Relaxed structures: Fe2CoAu

Biaxial strain was applied to Fe2CoAu in the (110) plane. Positive strain is tensile. Indices refer to the conventional cell of the ordered crystal (P4/mmm). The atoms and the rest of the lattice relaxed, so that the only stress is the imposed one.

Fe2CoAu (P4/mmm), -1.5% biaxial strain in the (110) plane, spin-polarized, relaxed in PBE (VASP) (doubtful):
{"group": "Cmmm", "cell": {"a": 4.294, "b": 4.407, "c": 5.534}, "sites": [["Au", "2c", 0, 0.5, 0.5], ["Co", "2b", 0, 0.5, 0], ["Fe", "4k", 0, 0, 0.2145]]}

Fe2CoAu (P4/mmm), -3% biaxial strain in the (110) plane, spin-polarized, relaxed in PBE (VASP) (doubtful):
{"group": "Cmmm", "cell": {"a": 4.228, "b": 4.453, "c": 5.45}, "sites": [["Au", "2c", 0, 0.5, 0.5], ["Co", "2b", 0, 0.5, 0], ["Fe", "4k", 0, 0, 0.2159]]}

Fe2CoAu (P4/mmm), -4.5% biaxial strain in the (110) plane, spin-polarized, relaxed in PBE (VASP) (doubtful):
{"group": "Cmmm", "cell": {"a": 4.163, "b": 4.498, "c": 5.366}, "sites": [["Au", "2c", 0, 0.5, 0.5], ["Co", "2b", 0, 0.5, 0], ["Fe", "4k", 0, 0, 0.2173]]}

Fe2CoAu (P4/mmm), -4.5% biaxial strain in the (110) plane, other dimensions held, spin-polarized, relaxed in PBE (VASP) (doubtful):
{"group": "Cmmm", "cell": {"a": 4.163, "b": 4.359, "c": 5.366}, "sites": [["Au", "2c", 0, 0.5, 0.5], ["Co", "2b", 0, 0.5, 0], ["Fe", "4k", 0, 0, 0.2165]]}
